Relaxed structures: BaV2O6

In BaV2O6, one V atom in 6 (site 1 of 2) was replaced by Ti, Ge or Nb. All runs used one cell of 27 atoms, in which the atoms and the lattice relaxed.

BaV2O6 (C222), relaxed in HSE06:
{"group": "C222", "cell": {"a": 8.469, "b": 12.748, "c": 7.955}, "sites": [["Ba", "2a", 0, 0, 0], ["Ba", "4h", 0, 0.1647, 0.5], ["O", "4j", 0, 0.5, 0.2461], ["O", "8l", 0.0968, 0.2245, 0.8185], ["O", "8l", 0.1665, 0.34, 0.4076], ["O", "8l", 0.1685, 0.0024, 0.2971], ["O", "8l", 0.2219, 0.3653, 0.0614], ["V", "4k", 0.25, 0.25, 0.9348], ["V", "8l", 0.1745, 0.4255, 0.2578]]}

Ti substituting for V (site 1 of 2) in BaV2O6 (C222), 1 in 6, spin-polarized, relaxed in HSE06:
27
Lattice="4.2006 -6.4598 0 4.2037 6.461 0 0 0 8.053" pbc="T T T"
Ba 0 0 0.037
V 2.1 -3.23 0.465
O 6.162 -1.625 0.577
O 2.242 1.626 0.577
O 3.414 -3.56 1.378
O 4.99 3.561 1.378
O 4.202 0.001 2.016
V 5.706 -0.902 2.131
V 2.698 0.903 2.131
O 1.398 -0.048 2.469
O 7.006 0.05 2.469
O 5.647 -2.039 3.287
O 2.757 2.041 3.287
Ba 4.185 -4.304 3.99
Ba 4.219 4.305 3.99
O 2.782 -2.047 4.748
O 5.622 2.048 4.748
O 1.406 -0.049 5.687
O 6.999 0.051 5.687
V 2.735 -0.969 5.958
O 4.202 0.001 6.047
V 5.669 0.97 5.958
O 5.054 -3.474 6.48
O 3.35 3.475 6.48
O 2.35 -1.771 7.516
O 6.054 1.773 7.516
Ti 2.102 3.231 7.685

Ti substituting for V (site 1 of 2) in BaV2O6 (C222), 1 in 6, spin-polarized, relaxed in PBEsol:
27
Lattice="4.2033 -6.3748 0 4.1858 6.3624 0 0 0 7.9226" pbc="T T T"
Ba 0 0 0.006
V 2.102 -3.187 0.464
O 6.138 -1.596 0.543
O 2.251 1.583 0.543
O 3.44 -3.478 1.389
O 4.949 3.465 1.389
O 4.195 -0.006 2.026
V 5.71 -0.892 2.112
V 2.679 0.879 2.112
O 1.364 -0.089 2.435
O 7.025 0.076 2.435
O 5.668 -2.036 3.289
O 2.721 2.023 3.289
Ba 4.2 -4.269 3.944
Ba 4.189 4.257 3.944
O 2.751 -2.04 4.618
O 5.639 2.027 4.618
O 1.379 0.006 5.541
O 7.01 -0.018 5.541
V 2.708 -0.944 5.832
V 5.681 0.931 5.832
O 4.195 -0.006 5.91
O 4.935 -3.484 6.43
O 3.454 3.471 6.43
O 2.306 -1.704 7.407
O 6.083 1.692 7.407
Ti 2.093 3.181 7.509

Ti substituting for V (site 1 of 2) in BaV2O6 (C222), 1 in 6, spin-polarized, relaxed in r2SCAN:
27
Lattice="4.2076 -6.3973 0 4.2259 6.4084 0 0 0 7.999" pbc="T T T"
Ba 0 0 0.024
V 2.104 -3.199 0.46
O 6.179 -1.596 0.569
O 2.255 1.607 0.569
O 3.443 -3.505 1.375
O 4.991 3.516 1.375
O 4.217 0.006 2.013
V 5.731 -0.881 2.134
V 2.702 0.892 2.134
O 1.391 -0.073 2.465
O 7.042 0.085 2.465
O 5.674 -2.018 3.312
O 2.76 2.029 3.312
Ba 4.2 -4.278 3.969
Ba 4.233 4.289 3.969
O 2.776 -2.024 4.674
O 5.658 2.035 4.674
O 1.403 0.01 5.613
O 7.03 0.001 5.613
V 2.731 -0.939 5.895
V 5.703 0.95 5.895
O 4.217 0.006 5.997
O 4.994 -3.444 6.474
O 3.44 3.455 6.474
O 2.323 -1.725 7.463
O 6.111 1.736 7.463
Ti 2.113 3.204 7.612

Ge substituting for V (site 1 of 2) in BaV2O6 (C222), 1 in 6, spin-polarized, relaxed in HSE06:
27
Lattice="4.1657 -6.3511 0 4.2626 6.4165 0 0 0 8.0249" pbc="T T T"
Ba 0 0 0.039
V 2.083 -3.176 0.493
O 6.172 -1.687 0.541
O 2.257 1.752 0.541
O 3.381 -3.525 1.415
O 5.047 3.59 1.415
O 4.214 0.033 1.913
V 5.687 -0.916 2.083
V 2.741 0.981 2.083
O 7.002 0.011 2.427
O 1.426 0.054 2.427
O 5.572 -1.995 3.277
O 2.857 2.06 3.277
Ba 4.185 -4.237 4.03
Ba 4.243 4.303 4.03
O 2.765 -2.001 4.74
O 5.663 2.067 4.74
O 1.416 0.006 5.677
O 7.012 0.06 5.677
V 2.74 -0.926 5.951
O 4.214 0.033 6.029
V 5.688 0.992 5.951
O 4.984 -3.374 6.484
O 3.445 3.439 6.484
O 2.34 -1.713 7.511
O 6.088 1.778 7.511
Ge 2.131 3.208 7.58

Ge substituting for V (site 1 of 2) in BaV2O6 (C222), 1 in 6, spin-polarized, relaxed in PBEsol:
27
Lattice="4.1652 -6.2849 0 4.2344 6.3313 0 0 0 7.9086" pbc="T T T"
Ba 0 0 0.021
V 2.083 -3.142 0.487
O 6.156 -1.649 0.52
O 2.244 1.696 0.52
O 3.408 -3.455 1.418
O 4.992 3.502 1.418
O 4.2 0.023 1.928
V 5.689 -0.904 2.077
V 2.711 0.95 2.077
O 1.388 -0.002 2.41
O 7.012 0.048 2.41
O 5.592 -1.992 3.291
O 2.807 2.039 3.291
Ba 4.179 -4.215 3.966
Ba 4.22 4.261 3.966
O 2.728 -2.002 4.614
O 5.671 2.048 4.614
O 1.386 0.048 5.547
O 7.014 -0.002 5.547
V 2.711 -0.91 5.833
V 5.688 0.956 5.833
O 4.2 0.023 5.893
O 4.878 -3.371 6.438
O 3.522 3.417 6.438
O 2.302 -1.66 7.411
O 6.098 1.706 7.411
Ge 2.117 3.166 7.43

Ge substituting for V (site 1 of 2) in BaV2O6 (C222), 1 in 6, spin-polarized, relaxed in r2SCAN:
27
Lattice="4.1794 -6.3042 0 4.2678 6.3632 0 0 0 7.9745" pbc="T T T"
Ba 0 0 0.031
V 2.09 -3.152 0.493
O 6.202 -1.665 0.54
O 2.245 1.724 0.54
O 3.416 -3.474 1.414
O 5.032 3.533 1.414
O 4.224 0.03 1.898
V 5.712 -0.897 2.087
V 2.735 0.956 2.087
O 1.419 0.002 2.425
O 7.028 0.057 2.425
O 5.604 -1.975 3.304
O 2.843 2.034 3.304
Ba 4.195 -4.222 3.997
Ba 4.252 4.281 3.997
O 2.759 -1.989 4.667
O 5.688 2.048 4.667
O 1.41 0.048 5.608
O 7.037 0.011 5.608
V 2.735 -0.908 5.891
V 5.713 0.967 5.891
O 4.224 0.03 5.981
O 4.949 -3.338 6.478
O 3.498 3.397 6.478
O 2.318 -1.679 7.462
O 6.13 1.738 7.462
Ge 2.134 3.182 7.521

Nb substituting for V (site 1 of 2) in BaV2O6 (C222), 1 in 6, relaxed in HSE06:
27
Lattice="4.2599 -6.4879 0 4.2008 6.4486 0 0 0 8.0013" pbc="T T T"
V 2.13 -3.244 0.483
O 6.106 -1.657 0.527
O 2.355 1.618 0.527
O 3.436 -3.56 1.407
O 5.024 3.52 1.407
V 5.73 -0.934 2.12
O 4.23 -0.02 2.086
V 2.73 0.895 2.12
O 1.41 -0.036 2.414
O 7.051 -0.003 2.414
O 5.709 -2.076 3.267
O 2.752 2.036 3.267
Ba 4.217 -4.336 3.981
Ba 4.243 4.297 3.981
O 2.83 -2.073 4.727
O 5.631 2.033 4.727
O 1.436 -0.072 5.634
O 7.025 0.033 5.634
V 2.764 -0.993 5.931
V 5.697 0.953 5.931
O 4.23 -0.02 6.03
O 4.97 -3.673 6.478
O 3.491 3.633 6.478
O 2.378 -1.768 7.494
O 6.083 1.728 7.494
Nb 2.1 3.224 7.49
Ba 0 0 7.968

Nb substituting for V (site 1 of 2) in BaV2O6 (C222), 1 in 6, relaxed in PBEsol:
27
Lattice="4.225 -6.4154 0 4.1829 6.3875 0 0 0 7.9279" pbc="T T T"
V 2.112 -3.208 0.488
O 6.079 -1.597 0.504
O 2.329 1.569 0.504
O 3.444 -3.503 1.416
O 4.963 3.475 1.416
V 5.713 -0.91 2.118
O 4.204 -0.014 2.113
V 2.695 0.882 2.118
O 1.365 -0.065 2.415
O 7.043 0.037 2.415
O 5.701 -2.07 3.272
O 2.707 2.042 3.272
Ba 4.19 -4.307 3.942
Ba 4.218 4.279 3.942
O 2.781 -2.065 4.645
O 5.627 2.037 4.645
O 1.394 -0.024 5.554
O 7.014 -0.004 5.554
V 2.725 -0.969 5.859
O 4.204 -0.014 5.942
V 5.683 0.941 5.859
O 4.902 -3.606 6.406
O 3.506 3.578 6.406
O 2.332 -1.716 7.438
O 6.076 1.688 7.438
Nb 2.091 3.194 7.419
Ba 0 0 7.897

Nb substituting for V (site 1 of 2) in BaV2O6 (C222), 1 in 6, relaxed in r2SCAN:
27
Lattice="4.25 -6.4377 0 4.2159 6.415 0 0 0 7.9763" pbc="T T T"
V 2.125 -3.219 0.48
O 6.116 -1.612 0.522
O 2.35 1.589 0.522
O 3.456 -3.521 1.404
O 5.01 3.499 1.404
V 5.743 -0.911 2.132
O 4.233 -0.011 2.101
V 2.723 0.888 2.132
O 1.395 -0.056 2.43
O 7.071 0.034 2.43
O 5.72 -2.062 3.29
O 2.746 2.039 3.29
Ba 4.216 -4.318 3.966
Ba 4.249 4.295 3.966
O 2.812 -2.053 4.675
O 5.654 2.03 4.675
O 1.425 -0.021 5.594
O 7.041 -0.002 5.594
V 2.753 -0.968 5.894
V 5.713 0.945 5.894
O 4.233 -0.011 6.001
O 4.941 -3.616 6.459
O 3.525 3.593 6.459
O 2.354 -1.732 7.469
O 6.112 1.709 7.469
Nb 2.108 3.207 7.466
Ba 0 0 7.952
